GaPNSb (P3m1)

This crystal was modelled from GaBNSb (P3m1; itself made from GaN by substitution) by replacing B by P.

PBEsol: plane-wave DFT (VASP), gave the structure
SevenNet-0: machine-learned potential, relaxed for itself
LAK: meta-GGA DFT (VASP), at the PBEsol geometry

Computing times, on virtual CPUs of a shared server
Method | k-points | One run
PBEsol (VASP) | 12×12×6 | 64 s on 1 CPU
LAK (VASP) | 12×12×6 | 4.3 min on 1 CPU
SevenNet-0 | n/a | under 1 s on 1 CPU
One run is the wall time to compute the 4-atom cell from scratch, at fixed geometry with those k-points, plus any analysis of its bands, orbitals and charges, which differs between methods.

An atom moved by 0.9 Å as the cell relaxed, so its bonds may not be those that it was built with. The cell's proportions changed by 55% as it relaxed. A machine-learned potential finds that this structure, once disturbed, distorts and gains at least 191 meV per atom. The density of states is a broadened average over interpolated bands, and can be 20% or more from the value at the Fermi level itself. The formation energy's elemental references include orthorhombic P. The Fermi velocity is from interpolated bands, which at times puts it 10 to 20% too low.

Property | PBEsol | SevenNet-0 | LAK
Formation energy (eV/atom) | −0.009 | −0.015 | n/a
Volume per atom (Å³) | 17.27 | 19.77 | n/a
Bulk modulus (GPa) | n/a | 42 | n/a
Density of states at E_F (states/eV per atom) | 0.27 | n/a | 0.23
Mean Fermi velocity (10⁵ m/s) | 11.4 | n/a | 13.1

It has no band gap in PBEsol, and the states at the Fermi level are mainly P p and Sb p.

At 0 K, SevenNet-0 finds it unstable, with imaginary vibration in a supercell of 64 atoms (down to 265i cm⁻¹).

data_GaPNSb
_symmetry_space_group_name_H-M 'P3m1'
_symmetry_Int_Tables_number 156
_cell_length_a 3.122
_cell_length_b 3.122
_cell_length_c 8.186
_cell_angle_alpha 90
_cell_angle_beta 90
_cell_angle_gamma 120
loop_
_atom_site_label
_atom_site_fract_x
_atom_site_fract_y
_atom_site_fract_z
P1 0.3333 0.6667 0.8526
N1 0.3333 0.6667 0.6435
Ga1 0 0 0.5382
Sb1 0 0 0.2157